Ni3Au2Ga2 (R-3m)

This crystal was derived from Pd3Au2Ga2 (C2/m) by replacing Pd by Ni.

Method
PBEsol: plane-wave DFT, gave the structure
HSE06: hybrid DFT, relaxed for itself
PET-OMat-S: machine-learned potential, relaxed for itself
r2SCAN: meta-GGA DFT, relaxed for itself

Computing times, on virtual CPUs of a shared AMD EPYC server
Method | k-points | One run
PBEsol | 10×10×5 | 65 s on 1 CPU
r2SCAN | 10×10×5 | 57 s on 1 CPU
HSE06 | 8×8×4 | 60 s on 4 CPUs
PET-OMat-S | n/a | under 1 s on 1 CPU
PBEsol+DMFT (w2dynamics) | 10×10×10 | not given
One run is the wall time to compute the 7-atom cell from scratch, at fixed geometry with those k-points, plus any analysis of its bands, orbitals and charges, which differs between methods. DMFT's k-points and times are for primitive cells, which can have fewer atoms, and one run covers its bands and all the iterations of its loop.

The properties listed below are for a state with no moment on Ni. HSE06 tends to make a metal's bands too wide and its moments too large, so a GGA is often nearer to measurement. The density of states is a broadened average over interpolated bands, and can be 20% or more from the value at the Fermi level itself.

Structure
The crystal is trigonal, R-3m (No. 166, hexagonal axes), with a = 4.080 Å, c = 19.930 Å. Its sites are Ga 6c (0, 0, 0.3902); Ni 3a (0, 0, 0), 6c (0, 0, 0.2677); Au 6c (0, 0, 0.1300).

Properties
Property | PBEsol | HSE06 | PET-OMat-S | r2SCAN
Formation energy (eV/atom) | −0.231 | −0.209 | −0.209 | −0.186
Volume per atom (Å³) | 13.68 | 13.95 | 14.35 | 13.91
Bulk modulus (GPa) | 163 | 139 | 120 | 157
Density of states at E_F (states/eV per atom) | 0.56 | 0.41 | n/a | 0.53
Shear modulus (GPa) | 40 | 29 | 23 | 39
Debye temperature from elasticity (K) | 254 | 217 | 196 | 250
Highest phonon at Γ (cm⁻¹) | 261 | 251 | 248 | 257

It has no band gap in PBEsol. It has none in HSE06 either. Dynamical mean-field theory (PBEsol+DMFT in w2dynamics; U = 8.5 eV and J = 0.93 eV on Ni d) describes the paramagnet at 600 K. Such results depend on U and J. The paramagnet is a Fermi liquid. It has a mass enhancement of 1.3 and no large unscreened d moment.

Stability
At 0 K, PBEsol finds no imaginary vibration at the zone centre.